Relaxed structures: Na2Zn2AsSb

The amount of Li in Na2Zn2AsSb was varied, by putting it in place of one Zn atom in cells of 24 and 12 atoms. In each cell the atoms and the lattice relaxed.

Li substituting for Zn in Na2Zn2AsSb (P4mm), 12.5% Li, relaxed in PBEsol (Quantum ESPRESSO):
{"group": "Imm2", "cell": {"a": 8.371, "b": 8.519, "c": 14.615}, "sites": [["As", "4d", 0, 0.2513, 0.1439], ["As", "4d", 0, 0.2538, 0.639], ["Li", "2a", 0, 0, 0.7392], ["Na", "4c", 0.2468, 0.5, 0.579], ["Na", "4c", 0.2475, 0, 0.5798], ["Na", "4d", 0, 0.2505, 0.9333], ["Na", "4d", 0, 0.2554, 0.4307], ["Sb", "4c", 0.2453, 0, 0.8617], ["Sb", "4c", 0.2488, 0.5, 0.8596], ["Zn", "2a", 0, 0, 0.2431], ["Zn", "2b", 0, 0.5, 0.2469], ["Zn", "2b", 0, 0.5, 0.7388], ["Zn", "8e", 0.2416, 0.2449, 0.7445]]}

Li substituting for Zn in Na2Zn2AsSb (P4mm), 25% Li, relaxed in PBEsol (Quantum ESPRESSO):
12
Lattice="-4.055 -4.3371 0 -4.055 4.3371 0 4.055 0 -7.3636" pbc="T T T"
Sb -4.049 0 -5.725
Sb -0.006 0 -5.725
Na -2.027 -2.178 -4.64
Na -2.027 2.178 -4.64
Na -4.056 0 -2.522
Na 0.001 0 -2.522
As -2.027 -2.129 -1.584
As -2.027 2.129 -1.584
Li -6.082 0 -0.205
Zn -2.027 0 -0.2
Zn -4.055 -2.169 -0.053
Zn -4.055 2.169 -0.053
